Relaxed structures: Ga2Al4P3Sb3

The amount of In in Ga2Al4P3Sb3 was varied, by putting it in place of one Ga atom in cells of 48 and 24 atoms. In each cell the atoms and the lattice relaxed.

In substituting for Ga in Ga2Al4P3Sb3 (P-4m2), 12.5% In, relaxed in r2SCAN (VASP):
48
Lattice="0 8.2458 0 -8.234 0 0 4.117 4.1229 17.5185" pbc="T T T"
P -6.176 2.057 0.002
P -6.176 6.189 0.002
P -2.059 1.964 0.084
P -2.059 6.282 0.084
Ga -4.135 2.039 1.333
Ga 0.018 2.039 1.333
Ga -4.135 6.207 1.333
Ga 0.018 6.207 1.333
Sb -4.117 4.123 2.904
Sb 0 4.123 2.904
Sb -4.139 8.246 2.95
Sb 0.022 8.246 2.95
Al -6.176 4.123 4.534
Al -2.059 4.123 4.535
Al -2.059 8.246 4.543
Al -6.176 8.246 4.582
P -6.176 2.07 5.843
P -2.059 2.063 5.833
P -6.176 6.176 5.843
P -2.059 6.183 5.833
Al -4.116 2.062 7.131
Al -0.001 2.062 7.131
Al -4.116 6.183 7.131
Al -0.001 6.183 7.131
Sb -4.123 4.123 8.745
Sb 0.006 4.123 8.745
Sb -4.118 8.246 8.754
Sb 0.001 8.246 8.754
Al -2.059 4.123 10.348
Al 2.059 4.123 10.377
Al -2.059 8.246 10.379
Al 2.059 8.246 10.384
P -2.059 6.163 11.648
P -2.059 10.329 11.648
P 2.059 6.18 11.676
P 2.059 10.312 11.676
Al -4.104 6.16 12.956
Al -0.013 6.16 12.956
Al -4.104 10.331 12.956
Al -0.013 10.331 12.956
Sb -4.032 8.246 14.522
Sb -0.085 8.246 14.522
Sb -4.125 4.123 14.618
Sb 0.008 4.123 14.618
Ga -2.059 4.123 16.212
Ga 2.059 4.123 16.238
Ga -2.059 8.246 16.219
In 2.059 8.246 16.222

In substituting for Ga in Ga2Al4P3Sb3 (P-4m2), 12.5% In, relaxed in PBEsol (VASP):
48
Lattice="0 8.2322 0 -8.2202 0 0 4.1101 4.1161 17.461" pbc="T T T"
P -6.165 2.053 0.002
P -6.165 6.179 0.002
P -2.055 1.963 0.082
P -2.055 6.27 0.082
Ga -4.128 2.035 1.322
Ga 0.018 2.035 1.322
Ga -4.128 6.197 1.322
Ga 0.018 6.197 1.322
Sb -4.109 4.116 2.887
Sb -0.001 4.116 2.887
Sb -4.133 8.232 2.934
Sb 0.023 8.232 2.934
Al -6.165 4.116 4.516
Al -2.055 4.116 4.518
Al -2.055 8.232 4.526
Al -6.165 8.232 4.568
P -6.165 2.068 5.821
P -2.055 2.06 5.81
P -6.165 6.165 5.821
P -2.055 6.173 5.81
Al -4.109 2.059 7.103
Al -0.001 2.059 7.103
Al -4.109 6.174 7.103
Al -0.001 6.174 7.103
Sb -4.118 4.116 8.716
Sb 0.008 4.116 8.716
Sb -4.111 8.232 8.726
Sb 0.001 8.232 8.726
Al -2.055 4.116 10.316
Al 2.055 4.116 10.349
Al -2.055 8.232 10.351
Al 2.055 8.232 10.355
P -2.055 6.152 11.613
P 2.055 6.17 11.643
P -2.055 10.312 11.613
P 2.055 10.294 11.643
Al -4.097 6.148 12.915
Al -0.014 6.148 12.915
Al -4.097 10.316 12.915
Al -0.014 10.316 12.915
Sb -4.021 8.232 14.481
Sb -0.089 8.232 14.481
Sb -4.118 4.116 14.578
Sb 0.008 4.116 14.578
Ga -2.055 4.116 16.165
Ga 2.055 4.116 16.19
Ga -2.055 8.232 16.176
In 2.055 8.232 16.169

In substituting for Ga in Ga2Al4P3Sb3 (P-4m2), 25% In, relaxed in r2SCAN (VASP):
24
Lattice="-4.128 4.1387 0 -4.128 -4.1387 0 4.128 0 17.5623" pbc="T T T"
P -6.192 -1.976 0.084
P -6.192 1.976 0.084
Ga -4.128 -2.069 1.369
Ga -4.128 2.069 1.369
Sb -4.105 0 2.958
Sb -0.023 0 2.958
Al -6.192 0 4.555
Al -2.064 0 4.598
P -2.064 -2.079 5.86
P -2.064 2.079 5.86
Al -4.128 -2.069 7.15
Al -4.128 2.069 7.15
Sb -4.119 0 8.763
Sb -0.01 0 8.763
Al -2.064 0 10.397
Al 2.064 0 10.366
P -2.064 -2.088 11.666
P -2.064 2.088 11.666
Al 0 -2.069 12.958
Al 0 2.069 12.958
Sb -4.034 0 14.562
Sb -0.094 0 14.562
Ga -2.064 0 16.278
In 2.064 0 16.253

In substituting for Ga in Ga2Al4P3Sb3 (P-4m2), 25% In, relaxed in PBEsol (VASP):
24
Lattice="-4.1207 4.1317 0 -4.1207 -4.1317 0 4.1207 0 17.5023" pbc="T T T"
P -6.181 -1.975 0.084
P -6.181 1.975 0.084
Ga -4.121 -2.066 1.36
Ga -4.121 2.066 1.36
Sb -4.095 0 2.942
Sb -0.025 0 2.942
Al -6.181 0 4.534
Al -2.06 0 4.585
P -2.06 -2.078 5.837
P -2.06 2.078 5.837
Al -4.121 -2.066 7.121
Al -4.121 2.066 7.121
Sb -4.108 0 8.733
Sb -0.012 0 8.733
Al 2.06 0 10.331
Al -2.06 0 10.37
P -2.06 -2.086 11.629
P -2.06 2.086 11.629
Al 0 -2.066 12.915
Al 0 2.066 12.915
Sb -4.023 0 14.519
Sb -0.097 0 14.519
Ga -2.06 0 16.231
In 2.06 0 16.198
